Relaxed structures: GeSiC

Biaxial strain was applied to GeSiC in the (001) plane. Positive strain is tensile. Indices refer to the conventional cell of the ordered crystal (Imm2). On the tetragonal axes of the simpler crystal in which Si and Ge aren't told apart, (001) is of the type {001}. The atoms and the rest of the lattice relaxed, so that the only stress is the imposed one.

GeSiC (Imm2), relaxed in PBEsol (VASP):
{"group": "Imm2", "cell": {"a": 3.368, "b": 3.42, "c": 14.728}, "sites": [["C", "2a", 0, 0, 0.3226], ["C", "2a", 0, 0, 0.6732], ["Ge", "2b", 0, 0.5, 0.3975], ["Ge", "2b", 0, 0.5, 0.7482], ["Si", "2a", 0, 0, 0.004], ["Si", "2b", 0, 0.5, 0.1045]]}

GeSiC (Imm2), -2% biaxial strain in the (001) plane, relaxed in PBEsol (VASP):
{"group": "Imm2", "cell": {"a": 3.301, "b": 3.351, "c": 15.007}, "sites": [["C", "2a", 0, 0, 0.3227], ["C", "2a", 0, 0, 0.6732], ["Ge", "2b", 0, 0.5, 0.3966], ["Ge", "2b", 0, 0.5, 0.748], ["Si", "2a", 0, 0, 0.0045], ["Si", "2b", 0, 0.5, 0.1049]]}

GeSiC (Imm2), -1% biaxial strain in the (001) plane, relaxed in PBEsol (VASP):
{"group": "Imm2", "cell": {"a": 3.335, "b": 3.385, "c": 14.871}, "sites": [["C", "2a", 0, 0, 0.3227], ["C", "2a", 0, 0, 0.6732], ["Ge", "2b", 0, 0.5, 0.397], ["Ge", "2b", 0, 0.5, 0.7481], ["Si", "2a", 0, 0, 0.0043], ["Si", "2b", 0, 0.5, 0.1047]]}

GeSiC (Imm2), +1% biaxial strain in the (001) plane, relaxed in PBEsol (VASP):
{"group": "Imm2", "cell": {"a": 3.402, "b": 3.454, "c": 14.604}, "sites": [["C", "2a", 0, 0, 0.3225], ["C", "2a", 0, 0, 0.6733], ["Ge", "2b", 0, 0.5, 0.3977], ["Ge", "2b", 0, 0.5, 0.7483], ["Si", "2a", 0, 0, 0.0038], ["Si", "2b", 0, 0.5, 0.1044]]}

GeSiC (Imm2), +2% biaxial strain in the (001) plane, relaxed in PBEsol (VASP):
{"group": "Imm2", "cell": {"a": 3.436, "b": 3.488, "c": 14.49}, "sites": [["C", "2a", 0, 0, 0.3223], ["C", "2a", 0, 0, 0.6735], ["Ge", "2b", 0, 0.5, 0.3977], ["Ge", "2b", 0, 0.5, 0.7484], ["Si", "2a", 0, 0, 0.0037], ["Si", "2b", 0, 0.5, 0.1044]]}

GeSiC (Imm2), +2% biaxial strain in the (001) plane, other dimensions held, relaxed in PBEsol (VASP):
{"group": "Imm2", "cell": {"a": 3.436, "b": 3.488, "c": 14.727}, "sites": [["C", "2a", 0, 0, 0.3225], ["C", "2a", 0, 0, 0.6732], ["Ge", "2b", 0, 0.5, 0.398], ["Ge", "2b", 0, 0.5, 0.7484], ["Si", "2a", 0, 0, 0.0037], ["Si", "2b", 0, 0.5, 0.1041]]}
